Crystal record: CuAlTe2 (R3m)

The starting structure is that of HgTe (F-43m), with Hg replaced by equal parts of Cu and Al in one ordered arrangement.

Method
Structure relaxed by PBEsol in the program GPAW. Relaxed separately: the machine-learned potential PET-MAD-S 1.6.

Computing times, on virtual CPUs of a shared server
Method | k-points | One run
PBEsol (GPAW) | 11×11×11 | 2.7 min on 4 CPUs
revTPSS (VASP) | 11×11×11 | not given
PET-MAD-S 1.6 | n/a | under 1 s on 1 CPU
One run is the wall time to compute the 4-atom cell from scratch, at fixed geometry with those k-points, plus any analysis of its bands, orbitals and charges, which differs between methods.

The density of states is a broadened average over interpolated bands, and can be 20% or more from the value at the Fermi level itself.

Structure
Trigonal, R3m (No. 160, hexagonal axes), with a = 4.255 Å, c = 20.627 Å
Al 3a (0, 0, 0.9915)
Cu 3a (0, 0, 0.5088)
Te 3a (0, 0, 0.8682), 3a (0, 0, 0.3815)

Properties
Property | Method and value
Formation energy (eV/atom) | PBEsol gives −0.233, PET-MAD-S 1.6 gives −0.372
Volume per atom (Å³) | PBEsol gives 26.95, PET-MAD-S 1.6 gives 27.53
Bulk modulus (GPa) | PET-MAD-S 1.6 gives 51
Density of states at E_F (states/eV per atom) | PBEsol gives 0.10

It has no band gap in PBEsol, and the states at the Fermi level are mainly Cu d and Te p.

Experiment
A sample of this composition has been made, with a cell that fits I-42d (quoted by Xiong et al., 2025).

Stability
At 0 K, PET-MAD-S 1.6 finds no imaginary vibration in a supercell of 16 atoms.